LiPd2Au9 (P-3m1)

LiPd2Au9 was built from PdCu3 (Pm-3m) by replacing 33.3% of the Pd by Li in an ordered pattern, then replacing Cu by Au.

How was it computed?
The geometry is from r2SCAN (our DFT code, 500 eV cutoff) under symmetry constraints. Values from the hybrid HSE06 (our DFT code), PBEsol (our DFT code) and the machine-learned potential PET-OMat-S follow a separate relaxation.

Computing times, on virtual CPUs of a shared AMD EPYC server
Method | k-points | One run
r2SCAN (our DFT code) | 8×8×5 | 79 s on 1 CPU
PBEsol (our DFT code) | 8×8×5 | 44 s on 1 CPU
OFR2 (VASP) | 8×8×5 | not given
r2SCAN+rVV10 (our DFT code) | 8×8×5 | 50 s on 1 CPU
HSE06 (our DFT code) | 8×8×5 | 50 s on 16 CPUs
HISS (our DFT code) | 8×8×5 | 54 s on 16 CPUs
PET-OMat-S | n/a | under 1 s on 1 CPU
PBEsol+DMFT (w2dynamics) | 8×8×6 | not given
One run is the wall time to compute the 12-atom cell from scratch, at fixed geometry with those k-points, plus any analysis of its bands, orbitals and charges, which differs between methods. DMFT's k-points and times are for primitive cells, which can have fewer atoms, and one run covers its bands and all the iterations of its loop.

HSE06 tends to make a metal's bands too wide and its moments too large, so a GGA is often nearer to measurement. The density of states is a broadened average over interpolated bands, and can be 20% or more from the value at the Fermi level itself.

Where are the atoms?
Trigonal, P-3m1 (No. 164), with a = 5.713 Å, c = 7.095 Å
Au 3e (0, 1/2, 0), 6i (0.1662, 0.3323, 0.332)
Li 1a (0, 0, 0)
Pd 2d (2/3, 1/3, 0.327)

What does the calculation predict?
Property | Method and value
Formation energy (eV/atom) | r2SCAN gives −0.187, HSE06 gives −0.192, PBEsol gives −0.174, PET-OMat-S gives −0.192
Volume per atom (Å³) | r2SCAN gives 16.71, HSE06 gives 16.76, PBEsol gives 16.23, PET-OMat-S gives 17.09
Bulk modulus (GPa) | HSE06 gives 136, PBEsol gives 162, PET-OMat-S gives 127
Density of states within 0.4 eV of E_F (states/eV per atom) | r2SCAN gives 0.31, HSE06 gives 0.26, PBEsol gives 0.33
Highest phonon at Γ (cm⁻¹) | r2SCAN gives 275, HSE06 gives 276, PBEsol gives 300, PET-OMat-S gives 272

It has no band gap in r2SCAN. It has none in HSE06 or HISS either. Dynamical mean-field theory (PBEsol+DMFT in w2dynamics; U = 5.1 eV and J = 0.7 eV on Pd d) describes the paramagnet at 600 K. Such results depend on U and J. The paramagnet is a Fermi liquid. It has a mass enhancement of 1.0 and no large unscreened d moment.

What is known of its stability?
At 0 K, r2SCAN finds no imaginary vibration at the zone centre.